Relaxed structures: MoNiCu2

In MoNiCu2, every Cu atom was replaced by Al, Ge or Au. Each began in the structure of MoNiCu2, and the atoms and the lattice relaxed within its symmetry.

MoNiCu2 (P4mm), relaxed in PBEsol (our DFT code):
{"group": "P4mm", "cell": {"a": 2.588, "c": 7.201}, "sites": [["Cu", "1a", 0, 0, 0.4855], ["Cu", "1b", 0.5, 0.5, 0.7219], ["Mo", "1a", 0, 0, 0.9995], ["Ni", "1b", 0.5, 0.5, 0.254]]}

MoNiCu2 (P4mm), relaxed in LDA (Quantum ESPRESSO):
{"group": "P4mm", "cell": {"a": 2.563, "c": 7.117}, "sites": [["Cu", "1a", 0, 0, 0.4857], ["Cu", "1b", 0.5, 0.5, 0.7208], ["Mo", "1a", 0, 0, 0.9992], ["Ni", "1b", 0.5, 0.5, 0.2553]]}

MoNiAl2 (P4mm), unstable to distortion according to a learned potential, relaxed in LDA (Quantum ESPRESSO):
{"group": "P4mm", "cell": {"a": 2.65, "c": 7.72}, "sites": [["Al", "1a", 0, 0, 0.4557], ["Al", "1b", 0.5, 0.5, 0.748], ["Mo", "1a", 0, 0, 0.0103], ["Ni", "1b", 0.5, 0.5, 0.247]]}

MoNiAl2 (P4mm), unstable to distortion according to a learned potential, relaxed in r2SCAN (our DFT code):
{"group": "P4mm", "cell": {"a": 2.672, "c": 7.818}, "sites": [["Al", "1a", 0, 0, 0.4573], ["Al", "1b", 0.5, 0.5, 0.7465], ["Mo", "1a", 0, 0, 0.0086], ["Ni", "1b", 0.5, 0.5, 0.2486]]}

MoNiGe2 (P4mm), relaxed in LDA (Quantum ESPRESSO):
{"group": "P4mm", "cell": {"a": 2.705, "c": 7.931}, "sites": [["Ge", "1a", 0, 0, 0.4383], ["Ge", "1b", 0.5, 0.5, 0.7646], ["Mo", "1a", 0, 0, 0.0199], ["Ni", "1b", 0.5, 0.5, 0.2381]]}

MoNiGe2 (P4mm), relaxed in r2SCAN (our DFT code):
{"group": "P4mm", "cell": {"a": 2.741, "c": 8.207}, "sites": [["Ge", "1a", 0, 0, 0.4299], ["Ge", "1b", 0.5, 0.5, 0.7719], ["Mo", "1a", 0, 0, 0.0231], ["Ni", "1b", 0.5, 0.5, 0.2361]]}

MoNiAu2 (P4mm), relaxed in LDA (Quantum ESPRESSO):
{"group": "P4mm", "cell": {"a": 2.731, "c": 7.742}, "sites": [["Au", "1a", 0, 0, 0.4648], ["Au", "1b", 0.5, 0.5, 0.75], ["Mo", "1a", 0, 0, 0.018], ["Ni", "1b", 0.5, 0.5, 0.2283]]}

MoNiGe2 (P4mm), held on the lattice of MoNiCu2, relaxed in PBEsol (our DFT code):
{"group": "P4mm", "cell": {"a": 2.588, "c": 7.201}, "sites": [["Ge", "1a", 0, 0, 0.4566], ["Ge", "1b", 0.5, 0.5, 0.7466], ["Mo", "1a", 0, 0, 0.0102], ["Ni", "1b", 0.5, 0.5, 0.2475]]}

MoNiGe2 (P4mm), held on the lattice of MoNiCu2, relaxed in LDA (Quantum ESPRESSO):
{"group": "P4mm", "cell": {"a": 2.564, "c": 7.113}, "sites": [["Ge", "1a", 0, 0, 0.4565], ["Ge", "1b", 0.5, 0.5, 0.746], ["Mo", "1a", 0, 0, 0.0103], ["Ni", "1b", 0.5, 0.5, 0.2482]]}

MoNiGe2 (P4mm), held on the lattice of MoNiCu2, relaxed in r2SCAN (our DFT code):
{"group": "P4mm", "cell": {"a": 2.597, "c": 7.242}, "sites": [["Ge", "1a", 0, 0, 0.4549], ["Ge", "1b", 0.5, 0.5, 0.7471], ["Mo", "1a", 0, 0, 0.0106], ["Ni", "1b", 0.5, 0.5, 0.2484]]}
